Crystal record: MgAu2Bi (P4/mmm)

The starting structure is a calculated one from the Alexandria database (agm001140676).

We optimised the atoms and lattice with plane-wave r2SCAN in our DFT code, keeping the symmetry. For comparison we relaxed it with PBEsol (our DFT code) and the machine-learned potential PET-OMat-S.

Computing times, on virtual CPUs of a shared AMD EPYC server
Method | k-points | One run
r2SCAN (our DFT code) | 11×11×6 | 29 s on 1 CPU
r2SCAN (GPAW) | 11×11×6 | not given
PBEsol (our DFT code) | 11×11×6 | 21 s on 1 CPU
r2SCAN+D4 (VASP) | 11×11×6 | not given
HSE06 (our DFT code) | 10×10×6 | 42 s on 6 CPUs
HSE12s (our DFT code) | 10×10×6 | 51 s on 6 CPUs
PET-OMat-S | n/a | under 1 s on 1 CPU
One run is the wall time to compute the 4-atom cell from scratch, at fixed geometry with those k-points, plus any analysis of its bands, orbitals and charges, which differs between methods.

The Fermi velocity is from interpolated bands, which at times puts it 10 to 20% too low. The density of states is a broadened average over interpolated bands, and can be 20% or more from the value at the Fermi level itself.

The crystal is tetragonal (P4/mmm). Its primitive cell in extended XYZ format, in Å:
4
Lattice="3.448 0 0 0 3.448 0 0 0 7.0172" pbc="T T T"
Mg 0 0 0
Au 1.724 1.724 1.424
Au 1.724 1.724 5.593
Bi 0 0 3.509

At 0 K, PET-OMat-S finds no imaginary vibration in a supercell of 64 atoms.

Formation energy (eV/atom): r2SCAN gives −0.253, PBEsol gives −0.293, PET-OMat-S gives −0.315
Volume per atom (Å³): r2SCAN gives 20.86, PBEsol gives 20.32, PET-OMat-S gives 21.30
Bulk modulus (GPa): PET-OMat-S gives 80
Density of states at E_F (states/eV per atom): r2SCAN gives 0.30, PBEsol gives 0.31
Highest phonon at Γ (cm⁻¹): PBEsol gives 220, PET-OMat-S gives 214
Mean Fermi velocity (10⁵ m/s): r2SCAN gives 9.4, PBEsol gives 9.2

It has no band gap in r2SCAN. It has none in HSE06 or HSE12s either.